Computed properties of Mo2CP (P63/mmc)

Mo2CP was modelled from V2CP (P63/mmc) by replacing V by Mo.

We optimised the atoms and lattice with plane-wave r2SCAN in our DFT code, keeping the symmetry. For comparison we relaxed it with the hybrid HSE06 (our DFT code), PBEsol (our DFT code) and the machine-learned potential MACE-MPA-0.

Computing times, on virtual CPUs of a shared AMD EPYC server
Method | k-points | One run
r2SCAN (our DFT code) | 14×14×3 | 29 s on 1 CPU
PBEsol (our DFT code) | 14×14×3 | 18 s on 1 CPU
LAK (VASP) | 14×14×3 | not given
HSE06 (our DFT code) | 11×11×3 | 26 s on 4 CPUs
MACE-MPA-0 | n/a | under 1 s on 1 CPU
One run is the wall time to compute the 8-atom cell from scratch, at fixed geometry with those k-points, plus any analysis of its bands, orbitals and charges, which differs between methods.

The formation energy's elemental references include diamond-cubic C and orthorhombic P. HSE06 tends to make a metal's bands too wide and its moments too large, so a GGA is often nearer to measurement. The density of states is a broadened average over interpolated bands, and can be 20% or more from the value at the Fermi level itself.

The crystal is hexagonal (P63/mmc). Its primitive cell in extended XYZ format, in Å:
8
Lattice="3.2126 0 0 -1.6063 2.7822 0 0 0 11.3522" pbc="T T T"
C 0 0 0
C 0 0 5.676
P 0 1.855 2.838
P 1.606 0.927 8.514
Mo 0 1.855 6.757
Mo 1.606 0.927 4.595
Mo 1.606 0.927 1.081
Mo 0 1.855 10.271

Property | r2SCAN | HSE06 | PBEsol | MACE-MPA-0
Formation energy (eV/atom) | −0.210 | −0.166 | −0.270 | −0.380
Volume per atom (Å³) | 12.68 | 12.43 | 12.30 | 12.08
Bulk modulus (GPa) | n/a | n/a | 218 | 284
Density of states at E_F (states/eV per atom) | 0.71 | 0.57 | 0.73 | n/a
Shear modulus (GPa) | n/a | n/a | 89 | 147
Debye temperature from elasticity (K) | n/a | n/a | 484 | 616
Highest phonon at Γ (cm⁻¹) | n/a | n/a | 609 | 441

It has no band gap in r2SCAN, and the states at the Fermi level are mainly Mo d. It has none in HSE06 either.

At 0 K, PBEsol finds an imaginary vibration in a supercell of 400 atoms, which may only come from too few k-points, though PBEsol in the program GPAW finds no imaginary vibration at the zone centre.